Crystal record: Fe5Ga2Si (I4/mmm)

The starting structure is a calculated one from the Alexandria database (agm005947984).

The geometry is from PBEsol (VASP, 450 eV cutoff) under symmetry constraints. Single-point runs followed with r2SCAN (GPAW). Values from the machine-learned potential SevenNet-0 follow a separate relaxation.

Computing times, on virtual CPUs of a shared Intel Xeon server
Method | k-points | One run
PBEsol (VASP) | 9×9×9 | not given
r2SCAN (GPAW) | 9×9×9 | 15 min on 8 CPUs
TM (VASP) | 9×9×9 | not given
SevenNet-0 | n/a | under 1 s on 1 CPU
PBEsol+DMFT (w2dynamics) | 12×12×12 | not given
One run is the wall time to compute the 8-atom cell from scratch, at fixed geometry with those k-points, plus any analysis of its bands, orbitals and charges, which differs between methods. DMFT's k-points and times are for primitive cells, which can have fewer atoms, and one run covers its bands and all the iterations of its loop.

The anisotropy is the energy with the spins across an axis, as a mean over such directions, less that with them along it. Here that axis is the crystal's main axis of symmetry. It is the spin-orbit part alone, with no dipolar or shape energy, for a perfectly ordered crystal at 0 K, from the magnetic force theorem on a finer k-mesh than the one listed (in the first method, 17×17×17). In tests on 17 metals, PBEsol gave the measured sign for 16, but came within a factor of two for only 10. Bulk Fe5Ga2Si was computed with parallel spins. At its relaxed geometry under PBEsol, one antiparallel start ends within 15 meV per magnetic atom, so the true order is left open.

The crystal is tetragonal, I4/mmm (No. 139), with a = 3.934 Å, c = 11.291 Å. Its sites are Si 2b (0, 0, 1/2); Fe 2a (0, 0, 0), 8g (0, 1/2, 0.1175); Ga 4e (0, 0, 0.2476).

Property | Method and value
Formation energy (eV/atom) | PBEsol gives −0.275, SevenNet-0 gives −0.268
Spin moment per atom (μB) | PBEsol gives 0.30, r2SCAN gives 1.20
Volume per atom (Å³) | PBEsol gives 10.92, SevenNet-0 gives 11.71
Magnetocrystalline anisotropy (positive for an easy axis), in meV/atom | PBEsol gives 0.034

It has no band gap in PBEsol, and the states at the Fermi level are mainly Fe d. r2SCAN-L in the program VASP has no result, as it failed a test of convergence. Dynamical mean-field theory (PBEsol+DMFT in w2dynamics; U = 6.6 eV and J = 0.82 eV on Fe d) describes the paramagnet at 600 K. Such results depend on U and J. The paramagnet is a metal whose quasiparticles are damped, so its mass enhancement is rough. It has a mass enhancement of 1.8 and unscreened d moments of up to 2.1 μB.

At 0 K, PBEsol finds no imaginary vibration at the zone centre.